Relaxed structures from a DFT study of P on O's site in Pb2ZrTiO6 (R3m)

They can include metastable forms and reference structures, such as a clean host or a free molecule. Learned potentials proposed many of the starting structures, and made any amorphous part.

A periodic cell (O35PPb12Ti6Zr6, charge -1), relaxed in r2SCAN:
60
Lattice="5.7339 -6.621 -4.7477 -2.867 8.2762 -4.7477 5.7339 6.621 4.7477" pbc="T T T"
O 4.195 2.392 -7.612
Ti 2.927 1.661 -6.22
O 5.788 -1.631 -5.331
O 4.357 0.897 -5.279
O 7.166 5.851 -5.259
O 2.873 3.244 -5.236
O 4.458 5.63 -5.215
P 1.385 6.002 -5.129
Pb 5.894 3.26 -4.847
Pb 0.242 3.492 -4.85
Zr 5.646 -0.041 -3.891
Zr 8.666 4.951 -3.906
Zr 3.12 4.941 -3.69
O 3.999 -0.719 -2.971
O 4.524 3.79 -2.877
O 7.189 4.024 -2.868
O 1.443 8.828 -2.934
O 4.175 9.094 -2.889
O 7.099 -1.091 -2.817
O 5.989 1.612 -2.779
O 1.555 3.98 -2.762
O 8.59 6.681 -2.84
O 7.159 9.007 -2.775
O 0.167 1.678 -2.716
Pb 2.724 1.753 -2.572
O 3.109 6.6 -2.61
Pb 8.419 1.671 -2.483
Pb 0.079 6.649 -2.525
Pb 5.869 6.807 -2.469
Pb 5.795 -3.293 -2.379
Ti 2.571 -1.472 -1.729
Ti 8.614 -1.67 -1.477
Ti -0.019 3.292 -1.489
Ti 5.732 3.313 -1.472
Ti 2.888 8.268 -1.525
O 2.474 0.145 -0.721
O 4.118 12.525 -0.653
O 8.506 -0.005 -0.568
O 7.25 2.563 -0.553
O 5.689 4.979 -0.633
O 2.748 9.978 -0.631
O 4.396 2.373 -0.502
O 10.081 2.492 -0.519
O 1.514 7.435 -0.484
O 7.237 7.368 -0.518
O 4.369 7.636 -0.537
O 1.467 2.657 -0.436
Pb 8.417 5.015 -0.206
Pb 5.778 0.114 -0.148
Pb 2.641 4.892 -0.062
Zr 2.834 1.63 0.838
Zr 5.563 6.707 0.833
Zr 8.606 1.72 0.887
O 7.039 5.596 1.666
O 4.52 10.74 1.826
O 2.98 3.32 1.938
O 8.529 3.437 1.86
O 4.13 5.78 1.896
Pb 5.639 3.326 2.24
Pb 5.694 6.591 4.687

A periodic cell (O35PPb12Ti6Zr6, charge +1), relaxed in r2SCAN:
60
Lattice="5.7339 -6.621 -4.7477 -2.867 8.2762 -4.7477 5.7339 6.621 4.7477" pbc="T T T"
O 4.199 2.4 -7.614
O 0.32 4.909 -7.077
Ti 2.939 1.677 -6.267
P 1.126 5.44 -5.658
O 5.761 -1.631 -5.328
O 4.319 0.752 -5.349
O 2.995 3.187 -5.215
O 4.333 5.799 -5.231
O 7.065 5.753 -5.217
Pb 5.884 3.281 -4.794
Zr 5.691 -0.011 -3.855
Zr 8.651 4.985 -3.923
Zr 2.997 4.88 -3.845
O 3.97 -0.708 -2.974
O 4.441 3.991 -2.852
O 2.75 6.65 -2.915
O 1.505 8.99 -2.862
O 4.247 8.973 -2.868
O 7.158 -0.988 -2.82
O 5.769 1.698 -2.809
O 1.469 3.949 -2.765
O 7.18 3.988 -2.819
O 8.547 6.638 -2.796
O 7.187 8.948 -2.797
Pb 6.107 -3.308 -2.599
Pb 2.997 1.855 -2.552
Pb 0.095 6.572 -2.454
Pb 5.837 6.753 -2.503
Pb 8.576 1.808 -2.377
Ti 2.527 -1.285 -1.698
Ti 5.777 3.345 -1.451
Ti 2.846 8.274 -1.508
Ti 8.601 -1.608 -1.434
Ti 0.041 3.287 -1.441
O 4.022 12.649 -0.652
O 2.601 0.176 -0.637
O 5.659 4.973 -0.63
O 4.24 7.379 -0.559
O 2.846 9.896 -0.558
O 8.563 0.028 -0.49
O 4.296 2.486 -0.535
O 10.012 2.524 -0.466
O 1.425 7.43 -0.542
O 7.218 7.355 -0.495
O 7.174 2.524 -0.406
O 1.392 2.605 -0.379
Pb 8.568 5.24 -0.337
Pb 2.79 4.958 -0.076
Pb 5.885 0.025 -0.035
Pb 11.418 0.039 -0.049
Pb 5.748 9.791 0.071
Zr 5.627 6.641 0.83
Zr 2.914 1.638 0.867
Zr 8.643 1.735 0.972
O 7.062 5.401 1.597
O 4.213 5.656 1.934
O 4.434 10.689 1.851
O 2.861 3.347 1.967
O 5.747 8.238 2.07
Pb 5.562 3.433 2.257

A periodic cell (O35PPb12Ti6Zr6, charge +3), relaxed in r2SCAN:
60
Lattice="5.7339 -6.621 -4.7477 -2.867 8.2762 -4.7477 5.7339 6.621 4.7477" pbc="T T T"
O 4.155 2.503 -7.637
O 3.051 -0.061 -7.454
O 0.254 4.818 -7.073
Ti 2.9 1.744 -6.278
P 0.482 5.32 -5.543
O 5.628 -1.578 -5.365
O 4.383 0.971 -5.318
O 2.821 3.321 -5.302
O 4.221 5.859 -5.291
O 7.244 5.864 -5.275
O -1.053 5.732 -5.17
Pb 5.823 3.292 -4.817
Zr 5.779 0.077 -3.892
Zr 2.938 4.935 -3.857
Zr 8.653 4.945 -3.907
O 4.085 -0.697 -3.007
O 7.165 -0.971 -2.87
O 4.384 4.043 -2.872
O 2.811 6.713 -2.915
O 7.195 8.837 -2.864
O 4.223 9.032 -2.887
O 5.83 1.777 -2.813
O 1.429 3.996 -2.777
O 7.185 4.08 -2.827
O 1.492 9.058 -2.821
Pb 6.102 -3.266 -2.649
Pb 2.909 1.99 -2.551
Pb 5.787 6.696 -2.506
Pb 8.605 1.777 -2.425
Pb -0.036 6.728 -2.443
Ti 2.717 -1.062 -1.868
Ti 8.644 -1.613 -1.471
Ti 5.793 3.325 -1.456
Ti 0.021 3.371 -1.459
Ti 2.86 8.269 -1.539
O 2.642 0.238 -0.631
O 5.712 4.99 -0.637
O 4.292 7.413 -0.568
O 2.887 9.927 -0.587
O 8.52 0.011 -0.505
O 4.335 2.554 -0.497
Pb 8.59 5.239 -0.498
O 7.26 7.347 -0.487
O 1.47 7.45 -0.534
O 10.114 2.407 -0.432
O 7.215 2.565 -0.432
O 1.417 2.701 -0.37
Pb 5.932 0.002 -0.076
Pb 2.815 5.006 -0.117
Pb 5.715 9.493 0.096
Zr 2.913 1.68 0.856
Zr 8.646 1.692 0.93
Zr 5.654 6.523 0.855
O 6.983 5.333 1.79
O 4.12 5.726 1.894
O 4.362 10.504 1.898
O 2.845 3.365 2.015
O 5.859 8.184 2.05
Pb 5.575 3.206 2.193
Pb 5.673 6.802 4.616

A periodic cell (O35PPb12Ti6Zr6, atomic moments summing to 0.6 μB), relaxed in r2SCAN:
60
Lattice="5.7339 -6.621 -4.7477 -2.867 8.2762 -4.7477 5.7339 6.621 4.7477" pbc="T T T"
O 4.177 2.435 -7.605
Ti 2.927 1.671 -6.21
O 5.717 -1.657 -5.308
O 4.37 0.913 -5.276
O 7.209 5.923 -5.279
O 2.833 3.254 -5.222
O 4.488 5.587 -5.203
P 1.462 6.099 -5.155
Pb 5.866 3.23 -4.843
Pb 0.155 3.335 -4.774
Zr 5.661 -0.045 -3.864
Zr 8.637 4.947 -3.905
Zr 3.131 4.926 -3.669
O 3.992 -0.691 -2.963
O 7.106 4.11 -2.865
O 8.622 6.695 -2.856
O 1.416 8.806 -2.904
O 4.098 9.189 -2.944
O 7.081 -1.128 -2.815
O 6.022 1.609 -2.767
O 0.182 1.746 -2.848
O 4.459 3.719 -2.83
O 1.48 4.105 -2.786
O 7.135 8.988 -2.774
Pb 2.723 1.706 -2.572
O 3.176 6.613 -2.609
Pb 8.471 1.651 -2.479
Pb 0.068 6.639 -2.531
Pb 5.923 6.763 -2.504
Pb 5.819 -3.321 -2.4
Ti 2.519 -1.497 -1.722
Ti 8.612 -1.679 -1.476
Ti -0.018 3.31 -1.491
Ti 5.754 3.323 -1.47
Ti 2.876 8.241 -1.531
O 2.468 0.12 -0.7
O 8.432 0 -0.565
O 7.272 2.591 -0.555
O 5.613 4.984 -0.616
O 4.438 7.757 -0.563
O 2.701 9.974 -0.626
O 4.212 12.434 -0.624
O 4.474 2.302 -0.451
O 10.114 2.427 -0.531
O 1.501 2.649 -0.496
O 1.547 7.378 -0.487
O 7.251 7.352 -0.536
Pb 8.495 5.049 -0.186
Pb 5.826 0.201 -0.135
Pb 2.649 4.886 -0.057
Pb 11.415 -0.011 -0.043
Zr 2.839 1.617 0.835
Zr 5.545 6.667 0.798
Zr 8.627 1.741 0.887
O 7.037 5.637 1.683
O 4.446 10.685 1.845
O 3.011 3.328 1.925
O 8.572 3.46 1.862
O 4.069 5.868 1.881
Pb 5.64 3.235 2.228

A periodic cell (O35PPb12Ti6Zr6, charge +2, atomic moments summing to 0.6 μB), relaxed in r2SCAN:
60
Lattice="5.7339 -6.621 -4.7477 -2.867 8.2762 -4.7477 5.7339 6.621 4.7477" pbc="T T T"
O 4.183 2.453 -7.603
O 0.276 4.909 -7.137
Ti 2.925 1.689 -6.242
P 1.097 5.36 -5.798
O 5.73 -1.627 -5.328
O 4.311 0.745 -5.332
O 4.256 5.821 -5.273
O 3.006 3.172 -5.171
O 7.064 5.757 -5.22
Pb 2.85 -1.384 -5.084
Pb 5.89 3.261 -4.807
Zr 8.652 4.989 -3.916
Zr 5.694 -0.012 -3.836
Zr 3.014 4.889 -3.836
O 3.998 -0.73 -2.907
O 2.773 6.664 -2.898
O 4.232 9.002 -2.862
O 7.175 -0.99 -2.846
O 5.757 1.709 -2.811
O 1.417 4.018 -2.823
O 4.429 4.01 -2.829
O 7.176 3.993 -2.813
O 8.559 6.648 -2.794
O 1.501 8.996 -2.844
O 7.189 8.965 -2.778
Pb 6.19 -3.36 -2.664
Pb 3.013 1.865 -2.559
Pb 5.853 6.737 -2.487
Pb 8.568 1.834 -2.422
Pb 0.105 6.589 -2.427
Ti 2.509 -1.255 -1.692
Ti 2.853 8.277 -1.511
Ti 8.603 -1.611 -1.442
Ti 0.025 3.304 -1.442
Ti 5.785 3.348 -1.448
O 2.581 0.193 -0.622
O 5.659 4.982 -0.624
O 2.833 9.899 -0.554
O 4.101 12.61 -0.62
O 8.542 0.012 -0.478
O 4.311 2.487 -0.523
O 10.032 2.506 -0.467
O 1.425 7.424 -0.54
O 4.264 7.428 -0.535
O 7.203 7.371 -0.489
O 7.176 2.526 -0.414
O 1.399 2.64 -0.383
Pb 2.795 4.981 -0.091
Pb 5.896 0.021 -0.029
Pb 11.431 0.036 -0.011
Pb 5.738 9.71 0.109
Zr 5.621 6.605 0.843
Zr 2.942 1.638 0.854
Zr 8.638 1.683 0.921
O 7.065 5.401 1.609
O 4.197 5.657 1.942
O 4.391 10.64 1.869
O 2.839 3.341 1.976
O 5.769 8.264 2.021
Pb 5.587 3.389 2.27

A periodic cell (O35PPb12Ti6Zr6, charge +5), relaxed in r2SCAN:
60
Lattice="5.7339 -6.621 -4.7477 -2.867 8.2762 -4.7477 5.7339 6.621 4.7477" pbc="T T T"
O 4.127 2.512 -7.565
O 1.378 2.858 -7.21
P 1.183 4.236 -6.508
Ti 2.996 1.664 -6.172
O 7.128 5.679 -5.325
O 4.129 5.882 -5.342
O 5.791 -1.689 -5.166
O 4.265 0.699 -5.245
O 2.957 3.158 -5.053
Pb 5.923 3.355 -4.907
Zr 3.012 4.901 -3.861
Zr 8.635 5.142 -3.929
Zr 5.633 0.04 -3.804
O 2.669 6.758 -2.954
O 7.254 -0.862 -2.854
O 1.323 4.176 -2.882
O 8.403 6.848 -2.876
O 4.176 9.109 -2.854
Pb 6.268 -2.988 -2.779
O 5.835 1.801 -2.832
O 7.176 4.151 -2.826
Pb 8.361 1.925 -2.744
O 4.388 4.156 -2.728
O 1.471 9.216 -2.654
Pb 2.654 1.883 -2.579
O 4.372 -0.985 -2.499
Pb 5.85 6.637 -2.473
Pb 0.193 6.539 -2.442
Ti 2.695 -1.404 -1.625
Ti 8.73 -1.608 -1.545
Ti 5.647 3.324 -1.471
Ti 2.868 8.282 -1.549
Ti -0.056 3.339 -1.385
O 7.208 2.561 -0.552
O 1.433 2.479 -0.531
O 5.832 4.969 -0.515
O 1.448 7.419 -0.512
O 4.265 7.413 -0.534
O 7.201 7.364 -0.546
O 4.463 12.409 -0.474
O 8.623 -0.12 -0.383
O 2.803 -0.012 -0.438
O 10.136 2.414 -0.39
O 4.363 2.514 -0.437
Pb 8.387 5.109 -0.434
O 2.91 9.885 -0.433
Pb 5.813 -0.122 -0.179
Pb 2.815 5.136 -0.15
Pb 0.12 0.209 -0.117
Pb 5.456 9.849 0.225
Zr 8.469 1.593 0.611
Zr 5.662 6.63 0.824
Zr 2.918 1.636 0.871
O 2.779 3.419 1.923
O 7.276 5.772 1.871
O 5.816 8.369 1.931
O 4.234 5.723 1.95
O 4.31 10.711 2.018
O 8.713 3.282 2.09
Pb 5.697 3.125 2.226

A periodic cell (O35PPb12Ti6Zr6, charge +4, atomic moments summing to 0.7 μB), relaxed in r2SCAN:
60
Lattice="5.7339 -6.621 -4.7477 -2.867 8.2762 -4.7477 5.7339 6.621 4.7477" pbc="T T T"
O 4.141 2.513 -7.562
O 1.395 2.876 -7.172
P 1.206 4.272 -6.413
Ti 2.991 1.665 -6.188
O 4.264 0.685 -5.266
O 7.122 5.697 -5.296
O 4.157 5.888 -5.346
O 5.82 -1.666 -5.204
O 2.984 3.13 -5.029
Pb 5.931 3.365 -4.915
Zr 2.998 4.894 -3.889
Zr 8.632 5.147 -3.919
Zr 5.647 0.036 -3.816
O 2.656 6.75 -2.977
Pb 6.237 -3.02 -2.854
O 1.331 4.148 -2.88
O 8.387 6.862 -2.886
O 7.294 -0.798 -2.845
O 5.853 1.812 -2.848
O 7.167 4.167 -2.804
O 4.187 9.097 -2.832
Pb 8.357 1.906 -2.695
O 4.381 4.175 -2.726
O 1.479 9.197 -2.692
O 3.003 -3.31 -2.638
Pb 2.627 1.882 -2.611
O 4.373 -0.96 -2.526
Pb 0.168 6.526 -2.463
Pb 5.842 6.633 -2.479
Ti 2.696 -1.421 -1.637
Ti 2.834 8.267 -1.559
Ti 8.705 -1.606 -1.536
Ti 5.651 3.33 -1.477
Ti -0.052 3.35 -1.426
O 1.462 2.498 -0.538
O 7.224 2.551 -0.539
O 5.828 4.957 -0.499
O 1.423 7.422 -0.543
O 4.227 7.366 -0.541
O 7.196 7.361 -0.538
O 4.436 12.408 -0.476
O 8.655 -0.095 -0.359
O 2.818 -0.032 -0.438
O 10.152 2.428 -0.387
O 4.383 2.499 -0.446
Pb 8.398 5.097 -0.428
O 2.839 9.881 -0.442
Pb 5.824 -0.105 -0.179
Pb 0.093 0.229 -0.161
Pb 2.819 5.113 -0.14
Pb 5.369 9.783 0.156
Zr 8.493 1.615 0.673
Zr 5.656 6.63 0.833
Zr 2.909 1.639 0.856
O 2.873 3.421 1.929
O 7.275 5.756 1.868
O 4.259 5.729 1.98
O 5.844 8.308 2.009
O 4.294 10.75 2.059
Pb 5.638 3.152 2.222

A periodic cell (O35PPb12Ti6Zr6, charge +7), relaxed in r2SCAN:
60
Lattice="5.7339 -6.621 -4.7477 -2.867 8.2762 -4.7477 5.7339 6.621 4.7477" pbc="T T T"
O 4.301 2.387 -7.569
Ti 2.88 1.67 -6.343
O 4.327 0.798 -5.356
O 7.246 5.87 -5.39
O 5.774 -1.745 -5.277
O 2.803 3.336 -5.304
O 4.236 5.856 -5.335
Pb 3.025 -1.425 -5.215
Pb 5.751 3.148 -4.79
O -0.929 5.609 -4.828
Zr 8.344 4.919 -4.002
Zr 5.798 -0.123 -3.926
Zr 3.096 5.019 -3.901
O 1.029 4.545 -3.452
P -0.322 5.251 -3.472
O 4.098 -0.798 -2.934
O 5.63 1.713 -2.877
O 2.701 6.742 -2.898
O 7.266 -0.816 -2.784
O 7.034 4.079 -2.824
O 8.492 6.646 -2.843
O 7.24 9.024 -2.823
O 1.463 9.119 -2.76
O 4.245 9.055 -2.82
Pb 3.208 1.682 -2.67
O 4.287 4.055 -2.733
O -1.334 4.348 -2.75
Pb 5.986 -3.455 -2.615
O 3.086 -3.3 -2.484
Pb 8.574 1.503 -2.523
Pb 5.841 6.583 -2.463
Pb 0.236 7.354 -2.332
Ti 2.814 -1.522 -1.781
Ti 8.577 -1.579 -1.553
Ti 3.026 8.322 -1.525
Ti -0.024 3.136 -1.396
Ti 5.807 3.331 -1.427
O 1.459 2.446 -0.592
O 4.331 7.432 -0.553
Pb 5.895 9.576 -0.598
O 8.683 0.001 -0.518
O 4.39 2.43 -0.502
O 7.184 2.477 -0.494
O 10.067 2.452 -0.465
O 5.721 4.948 -0.478
O 7.236 7.397 -0.503
O 1.419 7.549 -0.505
O 2.932 9.935 -0.527
O 3.138 -0.228 -0.411
Pb 2.975 4.978 -0.156
Pb 11.257 -0.077 -0.136
Pb 5.821 0.085 -0.14
Zr 2.868 1.648 0.666
Zr 8.588 1.801 0.905
Zr 5.747 6.668 0.925
O 2.899 3.403 1.822
O 4.167 5.82 1.872
O 5.673 8.49 1.869
Pb 5.435 3.266 2.075
O 7.052 5.644 2.158

A periodic cell (O35PPb12Ti6Zr6, charge +6, atomic moments summing to 0.8 μB), relaxed in r2SCAN:
60
Lattice="5.7339 -6.621 -4.7477 -2.867 8.2762 -4.7477 5.7339 6.621 4.7477" pbc="T T T"
O 4.153 2.564 -7.596
Ti 2.872 1.722 -6.325
O 7.254 5.885 -5.372
O 5.691 -1.7 -5.312
Pb 3.04 -1.371 -5.259
O 4.246 0.871 -5.261
O 2.721 3.378 -5.334
O 4.252 5.83 -5.332
Pb 5.776 3.151 -4.77
O -0.869 5.518 -4.821
Zr 8.368 4.934 -3.992
Zr 5.806 -0.114 -3.925
Zr 3.074 5.014 -3.903
O 1.043 4.413 -3.382
P -0.307 5.163 -3.419
O 4.137 -0.818 -2.875
O 5.645 1.714 -2.877
O 2.694 6.737 -2.902
O 7.259 -0.831 -2.786
O 4.279 4.034 -2.769
O 7.044 4.081 -2.828
O 8.592 6.631 -2.817
O 7.149 8.92 -2.821
O 4.297 9.012 -2.814
O 1.606 9.241 -2.848
Pb 3.203 1.674 -2.654
Pb 5.961 -3.422 -2.632
Pb 8.589 1.47 -2.569
O 3.098 -3.332 -2.479
Pb 5.833 6.686 -2.506
Pb 0.17 7.387 -2.339
Ti 2.819 -1.538 -1.77
Ti 8.582 -1.593 -1.56
Ti 2.992 8.312 -1.519
Ti -0.007 3.131 -1.397
Ti 5.802 3.34 -1.435
O 1.521 2.54 -0.608
O 4.333 7.431 -0.561
Pb 5.851 9.606 -0.648
O 8.683 0.004 -0.537
O 4.37 2.426 -0.545
O 7.17 2.478 -0.486
O 5.671 4.925 -0.473
O 7.208 7.382 -0.523
O 2.926 9.947 -0.546
O 3.069 -0.208 -0.406
O 10.148 2.419 -0.388
O 1.486 7.552 -0.438
Pb 3.01 4.989 -0.172
Pb 11.266 -0.05 -0.142
Pb 5.793 0.105 -0.119
Zr 2.874 1.658 0.695
Zr 8.58 1.794 0.876
Zr 5.762 6.66 0.908
O 2.934 3.422 1.829
O 4.154 5.845 1.863
O 5.679 8.409 1.949
O 4.381 10.812 1.951
Pb 5.459 3.224 2.081
O 7.088 5.638 2.127

A periodic cell (O35PPb12Ti6Zr6, charge -1), relaxed in r2SCAN:
60
Lattice="5.7339 -6.621 -4.7477 -2.867 8.2762 -4.7477 5.7339 6.621 4.7477" pbc="T T T"
O 4.125 2.565 -7.7
Ti 2.757 1.664 -6.307
O 4.396 1.026 -5.534
O 5.58 -1.61 -5.398
O 1.611 5.961 -5.39
O 2.875 3.328 -5.295
Pb 5.749 3.332 -4.983
O 4.773 5.601 -4.881
Zr 5.417 0.103 -4.077
Zr 2.881 4.973 -3.946
Zr 8.633 4.921 -3.825
O 3.944 -0.686 -2.991
O 5.763 1.828 -2.989
O 1.33 4.16 -2.931
O 7.007 4.213 -2.878
O 3.031 6.695 -2.859
O 8.689 6.713 -2.86
O 0.198 1.692 -2.761
O 1.385 8.858 -2.818
O 4.168 9.123 -2.819
Pb 5.507 -3.436 -2.659
O 4.239 4.023 -2.683
O 7.151 9.018 -2.735
P 7.022 -1.023 -2.583
Pb 8.268 1.486 -2.647
Pb 5.582 6.559 -2.57
Pb 0.007 6.703 -2.607
Pb 2.705 1.827 -2.49
Ti 5.64 3.322 -1.563
Ti 2.849 -1.627 -1.536
Ti -0.082 3.321 -1.506
Ti 2.851 8.276 -1.536
Ti 8.828 -1.773 -1.319
O 7.214 2.381 -0.648
O 1.488 7.318 -0.572
O 1.858 12.494 -0.586
O 2.789 -0.022 -0.546
O 4.422 2.339 -0.498
O 1.55 2.707 -0.524
O 5.797 4.891 -0.494
O 4.32 7.485 -0.504
O 2.765 9.874 -0.525
O 4.561 12.211 -0.462
O 10.207 2.411 -0.406
O 7.334 7.352 -0.41
O 8.834 -0.136 -0.317
Pb 5.591 0.053 -0.175
Pb 8.363 4.93 -0.111
Pb 2.671 5.076 -0.127
Pb 5.698 9.969 -0.083
Zr 8.536 1.604 0.817
Zr 2.853 1.707 0.885
Zr 5.669 6.624 0.882
O 8.722 3.387 1.847
O 4.375 10.538 1.887
O 7.091 5.538 1.967
O 4.245 5.756 1.96
O 3.159 3.246 2.133
Pb 5.771 3.353 2.221
Pb 5.701 6.643 4.62

A periodic cell (O35PPb12Ti6Zr6, charge +1), relaxed in r2SCAN:
60
Lattice="5.7339 -6.621 -4.7477 -2.867 8.2762 -4.7477 5.7339 6.621 4.7477" pbc="T T T"
O 4.36 2.426 -7.552
Ti 2.738 1.708 -6.271
Ti 6.022 6.629 -5.883
O 4.227 0.742 -5.366
O 7.262 5.296 -5.366
O 5.735 -1.727 -5.307
O 1.507 5.834 -5.343
O 2.949 3.241 -5.187
O 4.628 5.632 -4.951
Pb 5.63 3.434 -4.862
Zr 5.565 0.027 -4.088
Zr 2.831 5.028 -4.019
Zr 8.62 4.997 -3.849
P 7.442 -1.399 -2.895
O 4.194 -0.89 -2.854
O 8.62 6.722 -2.867
O 7.177 3.945 -2.784
O 4.396 3.962 -2.77
O 1.485 4.05 -2.803
O 2.951 6.652 -2.773
O 7.291 9.135 -2.759
O 1.529 9.218 -2.783
Pb 5.351 -3.237 -2.659
O 5.922 1.495 -2.741
Pb 8.374 1.815 -2.684
Pb 2.643 1.896 -2.662
Pb -0.184 6.935 -2.696
O 4.338 8.974 -2.697
Pb 5.479 6.792 -2.538
Ti 2.773 8.392 -1.584
Ti 2.845 -1.527 -1.531
Ti -0.081 3.342 -1.546
Ti 5.694 3.358 -1.513
Pb 2.71 5.258 -0.725
O 1.433 2.387 -0.594
O 1.398 7.416 -0.642
O 7.169 2.332 -0.526
O 4.397 2.366 -0.495
O 10.118 2.408 -0.491
O 4.225 7.269 -0.456
O 7.202 7.392 -0.48
O 4.351 12.371 -0.531
O 2.939 -0.032 -0.407
Pb 5.546 0.256 -0.388
O 5.833 4.836 -0.406
O 3.062 9.728 -0.34
O 8.852 -0.156 -0.15
Pb 8.401 5.151 -0.17
Pb 0.015 0.265 -0.132
Pb 5.564 9.949 -0.148
Zr 2.828 1.847 0.829
Zr 8.535 1.701 0.852
Zr 5.613 6.62 0.904
O 2.526 3.725 1.746
O 8.61 3.391 1.935
O 7.277 5.738 1.918
O 5.816 8.373 1.854
O 4.418 10.675 1.894
Pb 5.879 3.532 2.216
O 4.548 5.623 2.312

A periodic cell (O35PPb12Ti6Zr6, charge +3), relaxed in r2SCAN:
60
Lattice="5.7339 -6.621 -4.7477 -2.867 8.2762 -4.7477 5.7339 6.621 4.7477" pbc="T T T"
O 4.198 2.491 -7.571
Ti 2.903 1.691 -6.313
Ti 5.815 6.627 -5.69
O 2.707 3.247 -5.252
O 7.301 5.6 -5.296
O 1.44 5.807 -5.323
O 4.245 0.834 -5.247
O 4.384 5.6 -5.205
O 5.713 -1.781 -5.109
Pb 2.891 -1.619 -4.79
Pb 5.901 3.33 -4.799
Zr 5.661 0.065 -4.044
Zr 2.85 4.945 -4.028
Zr 8.71 5.039 -3.831
P 8.107 -1.359 -3.125
O 2.749 6.668 -2.862
O 4.204 -0.783 -2.815
O 5.838 1.692 -2.837
O 4.253 3.95 -2.835
O 1.312 4.042 -2.831
O 7.047 4.17 -2.804
O 8.471 6.741 -2.782
O 1.412 9.092 -2.831
O 7.229 9.151 -2.763
Pb 0.191 6.908 -2.685
O 4.118 9.204 -2.741
Pb 5.469 -3.399 -2.578
Pb 2.964 1.774 -2.599
Pb 8.784 1.907 -2.545
Pb 5.967 6.588 -2.421
Ti 2.876 -1.591 -1.486
Ti 5.796 3.262 -1.527
Ti 0.013 3.378 -1.489
Ti 2.885 8.351 -1.47
Pb 3.06 5.131 -0.969
O 1.364 2.299 -0.628
O 4.33 2.337 -0.59
O 1.347 7.464 -0.637
O 10.065 2.378 -0.481
O 7.135 2.533 -0.461
O 5.577 4.923 -0.543
O 4.174 7.338 -0.536
O 7.091 7.403 -0.498
O 4.376 12.296 -0.519
O 2.821 -0.069 -0.398
O 2.835 9.818 -0.341
O 8.463 -0.035 -0.23
Pb 0.07 0.26 -0.177
Pb 5.687 0.163 -0.079
Pb 5.79 9.873 -0.075
Zr 2.855 1.754 0.775
Zr 5.724 6.601 0.835
Zr 8.567 1.691 0.916
O 2.644 3.671 1.564
O 8.669 3.472 1.892
O 5.544 8.3 1.873
O 7.102 5.667 1.986
O 3.898 5.777 1.993
O 4.296 10.638 2.055
Pb 5.905 3.347 2.31

A periodic cell (O35PPb12Ti6Zr6, atomic moments summing to 0.6 μB), relaxed in r2SCAN:
60
Lattice="5.7339 -6.621 -4.7477 -2.867 8.2762 -4.7477 5.7339 6.621 4.7477" pbc="T T T"
O 4.273 2.373 -7.696
Ti 2.726 1.653 -6.294
Ti 5.967 6.53 -5.961
O 5.75 -1.568 -5.484
O 4.343 1.014 -5.435
O 1.634 5.944 -5.361
O 3.019 3.358 -5.336
O 7.602 5.902 -5.277
O 4.472 -4.112 -5.102
Pb 5.535 3.342 -5.079
O -1.139 5.753 -5.061
O 4.686 5.706 -4.86
Zr 5.449 0.095 -4.092
Zr 2.814 4.989 -3.99
Zr 8.588 4.908 -3.81
O 4.154 -0.898 -2.964
O 1.432 4.02 -2.883
O 1.522 8.886 -2.893
P 7.236 -1.107 -2.765
O 5.722 1.671 -2.772
O 7.082 4.035 -2.841
Pb -0.231 6.795 -2.779
O 4.286 8.935 -2.821
O 7.247 9.042 -2.784
Pb 5.436 -3.372 -2.682
O 0.148 1.625 -2.666
Pb 8.198 1.584 -2.7
O 4.278 3.991 -2.709
O 8.695 6.625 -2.717
Pb 2.579 1.773 -2.613
O 2.984 6.547 -2.629
Pb 5.468 6.724 -2.544
O 0.298 11.366 -2.418
Ti 5.621 3.353 -1.593
Ti 2.772 8.309 -1.568
Ti 2.818 -1.636 -1.538
Ti -0.101 3.321 -1.549
O 2.982 0.021 -0.576
O 7.242 2.431 -0.577
Pb 2.531 5.063 -0.611
O 2.954 9.954 -0.598
O 1.551 2.664 -0.498
O 5.837 4.938 -0.503
Pb 5.48 0.171 -0.352
O 4.473 2.447 -0.359
O 1.504 7.512 -0.432
O 4.351 7.544 -0.442
O 7.298 7.461 -0.358
O 8.893 -0.096 -0.326
Pb 5.495 9.902 -0.23
Pb 8.3 4.937 -0.141
Zr 8.512 1.641 0.816
Zr 2.844 1.755 0.848
Zr 5.597 6.589 0.89
O 4.392 10.52 1.862
O 8.676 3.317 1.994
O 4.276 5.622 1.993
O 7.191 5.615 1.959
Pb 5.597 3.356 2.15
Pb 5.657 6.715 4.578

A periodic cell (O35PPb12Ti6Zr6, charge +2, atomic moments summing to 0.6 μB), relaxed in r2SCAN:
60
Lattice="5.7339 -6.621 -4.7477 -2.867 8.2762 -4.7477 5.7339 6.621 4.7477" pbc="T T T"
O 4.357 2.437 -7.544
O 1.577 2.589 -7.496
Ti 2.735 1.709 -6.271
Ti 6.049 6.636 -5.835
O 4.235 0.777 -5.353
O 5.724 -1.709 -5.315
O 7.263 5.297 -5.343
O 1.459 5.786 -5.339
O 2.96 3.241 -5.172
O 4.585 5.675 -5.031
Pb 5.615 3.422 -4.883
Zr 5.546 0.035 -4.096
Zr 2.826 5.034 -4.053
Zr 8.634 5.013 -3.836
P 7.525 -1.517 -2.928
O 8.622 6.744 -2.856
O 4.28 -0.893 -2.789
O 5.921 1.521 -2.756
O 4.422 4.024 -2.778
O 7.209 3.954 -2.752
O 1.517 4.071 -2.766
O 2.949 6.643 -2.766
O 1.525 9.206 -2.756
Pb 5.283 -3.311 -2.675
Pb 2.616 1.891 -2.685
Pb 8.365 1.862 -2.706
Pb -0.178 6.921 -2.694
O 4.337 8.992 -2.663
Pb 5.478 6.778 -2.508
Ti 2.78 8.39 -1.569
Ti 2.832 -1.542 -1.531
Ti -0.085 3.346 -1.533
Ti 5.692 3.369 -1.524
Pb 2.687 5.232 -0.834
O 1.427 2.392 -0.58
O 1.432 7.374 -0.588
O 7.156 2.338 -0.522
O 4.399 2.37 -0.505
O 10.116 2.424 -0.469
O 4.249 7.281 -0.467
O 7.196 7.407 -0.489
O 4.341 12.369 -0.545
O 2.949 -0.044 -0.398
Pb 5.528 0.267 -0.445
O 5.843 4.841 -0.397
O 3.042 9.72 -0.311
Pb 8.373 5.122 -0.182
Pb 5.544 9.929 -0.16
O 8.867 -0.149 -0.11
Pb 0.009 0.285 -0.132
Zr 8.499 1.691 0.843
Zr 2.837 1.785 0.801
Zr 5.603 6.625 0.907
O 2.581 3.677 1.747
O 8.631 3.41 1.909
O 7.292 5.752 1.914
O 5.828 8.379 1.859
O 4.422 10.673 1.896
Pb 5.846 3.518 2.21
O 4.496 5.636 2.301
